Relaxed structures: ScInN2

A uniaxial stress strained ScInN2 along [0001]. Positive strain is tensile. Indices refer to the conventional cell of the ordered crystal (R-3m). On the cubic axes of the simpler crystal in which Sc and In aren't told apart, [0001] is of the type <111>. The atoms and the rest of the lattice relaxed, so that the only stress is the imposed one.

ScInN2 (R-3m), -0.75% uniaxial strain along [0001], relaxed in PBEsol:
{"group": "R-3m", "cell": {"a": 3.254, "c": 15.434}, "sites": [["In", "3a", 0, 0, 0], ["N", "6c", 0, 0, 0.2456], ["Sc", "3b", 0, 0, 0.5]]}

ScInN2 (R-3m), -2.25% uniaxial strain along [0001], relaxed in PBEsol:
{"group": "R-3m", "cell": {"a": 3.264, "c": 15.201}, "sites": [["In", "3a", 0, 0, 0], ["N", "6c", 0, 0, 0.2455], ["Sc", "3b", 0, 0, 0.5]]}

ScInN2 (R-3m), -2.25% uniaxial strain along [0001], other dimensions held, relaxed in PBEsol:
{"group": "R-3m", "cell": {"a": 3.248, "c": 15.201}, "sites": [["In", "3a", 0, 0, 0], ["N", "6c", 0, 0, 0.2455], ["Sc", "3b", 0, 0, 0.5]]}
